Relaxed structures: Zr2Ti4NbN7

Biaxial strain was applied to Zr2Ti4NbN7 in the (0001) plane. Positive strain is tensile. Indices refer to the conventional cell of the ordered crystal (R-3m). The atoms and the rest of the lattice relaxed, so that the only stress is the imposed one.

Zr2Ti4NbN7 (R-3m), relaxed in r2SCAN+rVV10 (VASP):
{"group": "R-3m", "cell": {"a": 3.083, "c": 52.929}, "sites": [["N", "3a", 0, 0, 0], ["N", "6c", 0, 0, 0.142], ["N", "6c", 0, 0, 0.2881], ["N", "6c", 0, 0, 0.4238], ["Nb", "3b", 0, 0, 0.5], ["Ti", "6c", 0, 0, 0.0679], ["Ti", "6c", 0, 0, 0.3561], ["Zr", "6c", 0, 0, 0.2169]]}

Zr2Ti4NbN7 (R-3m), +0.5% biaxial strain in the (0001) plane, relaxed in PBE (VASP):
{"group": "R-3m", "cell": {"a": 3.111, "c": 52.885}, "sites": [["N", "3a", 0, 0, 0], ["N", "6c", 0, 0, 0.1421], ["N", "6c", 0, 0, 0.2881], ["N", "6c", 0, 0, 0.424], ["Nb", "3b", 0, 0, 0.5], ["Ti", "6c", 0, 0, 0.0679], ["Ti", "6c", 0, 0, 0.3561], ["Zr", "6c", 0, 0, 0.2168]]}

Zr2Ti4NbN7 (R-3m), +0.5% biaxial strain in the (0001) plane, relaxed in r2SCAN+rVV10 (VASP):
{"group": "R-3m", "cell": {"a": 3.099, "c": 52.711}, "sites": [["N", "3a", 0, 0, 0], ["N", "6c", 0, 0, 0.142], ["N", "6c", 0, 0, 0.2881], ["N", "6c", 0, 0, 0.4239], ["Nb", "3b", 0, 0, 0.5], ["Ti", "6c", 0, 0, 0.0679], ["Ti", "6c", 0, 0, 0.3561], ["Zr", "6c", 0, 0, 0.2168]]}

Zr2Ti4NbN7 (R-3m), +1% biaxial strain in the (0001) plane, relaxed in PBE (VASP):
{"group": "R-3m", "cell": {"a": 3.127, "c": 52.673}, "sites": [["N", "3a", 0, 0, 0], ["N", "6c", 0, 0, 0.1421], ["N", "6c", 0, 0, 0.288], ["N", "6c", 0, 0, 0.4241], ["Nb", "3b", 0, 0, 0.5], ["Ti", "6c", 0, 0, 0.0679], ["Ti", "6c", 0, 0, 0.3562], ["Zr", "6c", 0, 0, 0.2167]]}

Zr2Ti4NbN7 (R-3m), +1.5% biaxial strain in the (0001) plane, relaxed in PBE (VASP):
{"group": "R-3m", "cell": {"a": 3.142, "c": 52.461}, "sites": [["N", "3a", 0, 0, 0], ["N", "6c", 0, 0, 0.1421], ["N", "6c", 0, 0, 0.288], ["N", "6c", 0, 0, 0.4242], ["Nb", "3b", 0, 0, 0.5], ["Ti", "6c", 0, 0, 0.0678], ["Ti", "6c", 0, 0, 0.3562], ["Zr", "6c", 0, 0, 0.2167]]}

Zr2Ti4NbN7 (R-3m), +1.5% biaxial strain in the (0001) plane, relaxed in r2SCAN+rVV10 (VASP):
{"group": "R-3m", "cell": {"a": 3.129, "c": 52.284}, "sites": [["N", "3a", 0, 0, 0], ["N", "6c", 0, 0, 0.142], ["N", "6c", 0, 0, 0.288], ["N", "6c", 0, 0, 0.4242], ["Nb", "3b", 0, 0, 0.5], ["Ti", "6c", 0, 0, 0.0678], ["Ti", "6c", 0, 0, 0.3562], ["Zr", "6c", 0, 0, 0.2167]]}

Zr2Ti4NbN7 (R-3m), +1.5% biaxial strain in the (0001) plane, other dimensions held, relaxed in PBE (VASP):
{"group": "R-3m", "cell": {"a": 3.142, "c": 53.102}, "sites": [["N", "3a", 0, 0, 0], ["N", "6c", 0, 0, 0.1421], ["N", "6c", 0, 0, 0.288], ["N", "6c", 0, 0, 0.4242], ["Nb", "3b", 0, 0, 0.5], ["Ti", "6c", 0, 0, 0.0679], ["Ti", "6c", 0, 0, 0.3562], ["Zr", "6c", 0, 0, 0.2167]]}

Zr2Ti4NbN7 (R-3m), +1.5% biaxial strain in the (0001) plane, other dimensions held, relaxed in r2SCAN+rVV10 (VASP):
{"group": "R-3m", "cell": {"a": 3.129, "c": 52.928}, "sites": [["N", "3a", 0, 0, 0], ["N", "6c", 0, 0, 0.142], ["N", "6c", 0, 0, 0.288], ["N", "6c", 0, 0, 0.4242], ["Nb", "3b", 0, 0, 0.5], ["Ti", "6c", 0, 0, 0.0679], ["Ti", "6c", 0, 0, 0.3562], ["Zr", "6c", 0, 0, 0.2167]]}
